Monoclinic Ca3S2BrCl from first principles

Ca3S2BrCl was derived from Pb3S2Br2 (C2/m) by replacing 50% of the Br by Cl in an ordered pattern, then replacing Pb by Ca.

We optimised the atoms and lattice with plane-wave PBEsol in our DFT code, keeping the symmetry. We then ran the hybrid DD-RSH-CAM+SOC (our DFT code) on the result. For comparison we relaxed it with the hybrid HSE06 (our DFT code) and the machine-learned potential PET-OMat-S.

Computing times, on virtual CPUs of a shared AMD EPYC server
Method | k-points | One run
PBEsol (our DFT code) | 7×7×4 | 50 s on 1 CPU
r2SCAN (our DFT code) | 7×7×4 | 40 s on 1 CPU
r2SCAN-L (VASP) | 7×7×4 | not given
DD-RSH-CAM+SOC (our DFT code) | 4×4×2 | 5.5 min on 2 CPUs
HSE06 (our DFT code) | 4×4×2 | 95 s on 1 CPU
HSE06 (VASP) | 4×4×2 | not given
PET-OMat-S | n/a | under 1 s on 1 CPU
One run is the wall time to compute the 7-atom cell from scratch, at fixed geometry with those k-points, plus any analysis of its bands, orbitals and charges, which differs between methods. One run of DD-RSH-CAM+SOC (our DFT code) leaves out the run for its permittivity. Semilocal runs correct the energies, forces and stresses of HSE06 (our DFT code) for a coarse k-mesh, and a single run's time leaves them out.

The formation energy's elemental references include the Br2 molecule and the S8 molecule. DD-RSH-CAM is a range-separated dielectric-dependent hybrid on PBE, with full exact exchange at short range and a share 1/ε∞ at long range. Its range is here the published mean, and isn't fitted. By the cell's electronic permittivity in r2SCAN, 1/ε∞ is 28.2%. The HSE06 k-mesh is coarse, which can put its gap about 0.05 eV off.

Property | PBEsol | HSE06 | DD-RSH-CAM+SOC | PET-OMat-S
Band gap (eV) | 2.96 | 4.27 | 5.45 | n/a
Formation energy (eV/atom) | −2.219 | −2.321 | n/a | −2.212
Volume per atom (Å³) | 26.62 | 27.75 | n/a | 27.98
Mean static permittivity | 8.1 | n/a | n/a | n/a
Bulk modulus (GPa) | 32 | 32 | n/a | 29
Harmonic-mean electron mass (m_e) | 0.604 | 0.592 | n/a | n/a
Mean electronic permittivity | 3.87 | n/a | n/a | n/a
Shear modulus (GPa) | 19 | 19 | n/a | 16

In PBEsol the gap is indirect; the valence edge is mainly S p; the conduction edge is mainly Ca d.

At 0 K, PBEsol finds no imaginary vibration at the zone centre.

The crystal is monoclinic (Cm). Its primitive cell in POSCAR format:
Ca3S2BrCl
1.0
6.6793 -1.9839 0.0342
6.6793 1.9839 0.0342
-1.3854 0 7.0245
S Cl Br Ca
2 1 1 3
Direct
0.3723 0.3723 0.1002
0.6234 0.6234 0.8985
0.1438 0.1438 0.3642
0.8654 0.8654 0.6308
0.0011 0.0011 0.0122
0.2309 0.2309 0.7603
0.7631 0.7631 0.2338